Relaxed structures: NiAu2CuSn2

Films of NiAu2CuSn2 were cut with (001), (010) or (100) faces. Each has the bulk's composition, and bare surfaces. Indices refer to the conventional cell of the ordered crystal (Immm). On the tetragonal axes of the simpler crystal in which Ni and Cu aren't told apart, (001) is of the type {001}, (010) is of the type {100} and (100) is of the type {100}. The in-plane lattice was held at the bulk's, and all atoms relaxed.

NiAu2CuSn2 (Immm), relaxed in r2SCAN (VASP):
{"group": "Immm", "cell": {"a": 3.961, "b": 4.191, "c": 12.746}, "sites": [["Au", "4i", 0, 0, 0.1352], ["Cu", "2b", 0, 0.5, 0.5], ["Ni", "2d", 0, 0.5, 0], ["Sn", "4i", 0, 0, 0.3517]]}

The (001) surface of NiAu2CuSn2 (Immm), 12.7 Å film, relaxed in r2SCAN (VASP):
12
Lattice="4.1913 0 0 0 3.9612 0 0 0 23.161" pbc="T T F"
Sn 0 0 6.445
Au 2.096 1.981 6.704
Cu 2.096 0 8.395
Ni 0 1.981 8.381
Au 2.096 1.981 10.143
Sn 0 0 10.236
Sn 2.096 1.981 12.925
Au 0 0 13.018
Ni 2.096 0 14.78
Cu 0 1.981 14.766
Au 0 0 16.457
Sn 2.096 1.981 16.716

The (001) surface of NiAu2CuSn2 (Immm), 12.7 Å film, relaxed in PBEsol (VASP):
12
Lattice="4.1466 0 0 0 3.9335 0 0 0 23.161" pbc="T T F"
Sn 0 0 6.455
Au 2.073 1.967 6.713
Cu 2.073 0 8.402
Ni 0 1.967 8.396
Au 2.073 1.967 10.13
Sn 0 0 10.274
Sn 2.073 1.967 12.887
Au 0 0 13.031
Ni 2.073 0 14.765
Cu 0 1.967 14.759
Au 0 0 16.448
Sn 2.073 1.967 16.706

The (010) surface of NiAu2CuSn2 (Immm), 8.3 Å film, relaxed in r2SCAN (VASP):
24
Lattice="12.7462 0 0 0 3.9612 0 0 0 19.22" pbc="T T F"
Sn 1.763 1.981 6.254
Sn 10.984 1.981 6.254
Ni 0 0 6.563
Au 4.511 1.981 6.63
Au 8.235 1.981 6.63
Cu 6.373 0 6.848
Au 1.749 0 8.482
Au 10.997 0 8.482
Cu 0 1.981 8.477
Ni 6.373 1.981 8.538
Sn 4.458 0 8.704
Sn 8.288 0 8.704
Sn 1.915 1.981 10.516
Sn 10.831 1.981 10.516
Ni 0 0 10.682
Cu 6.373 0 10.743
Au 4.624 1.981 10.738
Au 8.122 1.981 10.738
Cu 0 1.981 12.372
Au 1.862 0 12.59
Au 10.884 0 12.59
Ni 6.373 1.981 12.657
Sn 4.611 0 12.966
Sn 8.136 0 12.966

The (010) surface of NiAu2CuSn2 (Immm), 8.3 Å film, relaxed in PBEsol (VASP):
24
Lattice="12.7094 0 0 0 3.9335 0 0 0 19.22" pbc="T T F"
Sn 1.779 1.967 6.289
Sn 10.93 1.967 6.289
Ni 0 0 6.578
Au 4.515 1.967 6.666
Au 8.194 1.967 6.666
Cu 6.355 0 6.886
Au 1.737 0 8.481
Au 10.972 0 8.481
Cu 0 1.967 8.502
Ni 6.355 1.967 8.578
Sn 4.428 0 8.715
Sn 8.281 0 8.715
Sn 1.927 1.967 10.505
Sn 10.783 1.967 10.505
Ni 0 0 10.642
Cu 6.355 0 10.718
Au 4.618 1.967 10.739
Au 8.092 1.967 10.739
Cu 0 1.967 12.335
Au 1.84 0 12.554
Au 10.87 0 12.554
Ni 6.355 1.967 12.642
Sn 4.576 0 12.931
Sn 8.134 0 12.931

The (100) surface of NiAu2CuSn2 (Immm), 7.9 Å film, relaxed in r2SCAN (VASP):
24
Lattice="12.7462 0 0 0 4.1913 0 0 0 18.9003" pbc="T T F"
Cu 0 0 6.4
Sn 1.727 2.096 6.508
Au 4.573 2.096 6.503
Au 8.173 2.096 6.503
Sn 11.019 2.096 6.508
Ni 6.373 0 6.928
Cu 6.373 2.096 8.34
Sn 4.31 0 8.41
Sn 8.436 0 8.41
Au 1.607 0 8.465
Au 11.139 0 8.465
Ni 0 2.096 8.953
Ni 6.373 0 9.948
Au 4.766 2.096 10.435
Au 7.98 2.096 10.435
Sn 2.063 2.096 10.49
Sn 10.683 2.096 10.49
Cu 0 0 10.561
Ni 0 2.096 11.972
Au 1.8 0 12.397
Sn 4.646 0 12.393
Sn 8.1 0 12.393
Au 10.946 0 12.397
Cu 6.373 2.096 12.5

The (100) surface of NiAu2CuSn2 (Immm), 7.9 Å film, relaxed in PBEsol (VASP):
24
Lattice="12.7094 0 0 0 4.1466 0 0 0 18.9003" pbc="T T F"
Cu 0 0 6.422
Sn 1.744 2.073 6.541
Au 4.581 2.073 6.509
Au 8.128 2.073 6.509
Sn 10.965 2.073 6.541
Ni 6.355 0 6.924
Cu 6.355 2.073 8.348
Sn 4.281 0 8.401
Sn 8.428 0 8.401
Au 1.591 0 8.484
Au 11.119 0 8.484
Ni 0 2.073 8.974
Ni 6.355 0 9.926
Au 4.764 2.073 10.416
Au 7.945 2.073 10.416
Sn 2.073 2.073 10.499
Sn 10.636 2.073 10.499
Cu 0 0 10.552
Ni 0 2.073 11.976
Au 1.774 0 12.391
Sn 4.611 0 12.36
Sn 8.099 0 12.36
Au 10.936 0 12.391
Cu 6.355 2.073 12.478
